InGa3BP5 (R3m)

The starting structure is that of GaP (F-43m), with 1/5 of the Ga replaced by In and 1/5 of the Ga replaced by B in one ordered arrangement.

The DFT code relaxed the cell in HSE06, with the DFT code's soft PAW datasets, plane waves to 420 eV, Gaussian smearing of 0.02 eV. That geometry also served for r2SCAN+SOC. A copy was also relaxed with r2SCAN.

Computing times, on virtual CPUs of a shared AMD EPYC server
Method | k-points | One run
HSE06 | 7×7×7 | 66 s on 8 CPUs
r2SCAN | 7×7×7 | 95 s on 1 CPU
r2SCAN+SOC | 7×7×7 | 89 s on 2 CPUs
HISS | 4×4×4 | 74 s on 2 CPUs
One run is the wall time to compute the 10-atom cell from scratch, at fixed geometry with those k-points, plus any analysis of its bands, orbitals and charges, which differs between methods. Semilocal runs correct the energies, forces and stresses of HISS for a coarse k-mesh, and a single run's time leaves them out.

The formation energy's elemental references include orthorhombic P.

The crystal is trigonal (R3m). Its primitive cell in extended XYZ format, in Å:
10
Lattice="-1.8995 3.29 0 1.8995 3.29 0 0 2.1933 -15.6934" pbc="T T T"
B 0 4.387 -12.508
P 0 2.193 -13.108
P 0 4.387 -10.554
P 0 6.58 -7.394
P 0 2.193 -3.777
P 0 4.387 -0.596
Ga 0 2.193 -15.468
Ga 0 6.58 -9.73
Ga 0 4.387 -2.951
In 0 2.193 -6.305

In has 4 P at 2.45 to 2.53 Å; Ga has 4 P at 2.34 to 2.36 Å; B has 4 P at 1.95 to 2.27 Å.

Property | HSE06 | r2SCAN | r2SCAN+SOC
Band gap (eV) | 0.86 | 0.40 | 0.34
Formation energy (eV/atom) | −0.259 | −0.280 | n/a
Volume per atom (Å³) | 19.61 | 19.59 | n/a
Harmonic-mean electron mass (m_e) | n/a | 0.198 | 0.199

The hybrid HISS in a DFT program disagrees on the band gap, giving 1.23 eV.

At 0 K, PBEsol in a DFT program finds no imaginary vibration at the zone centre.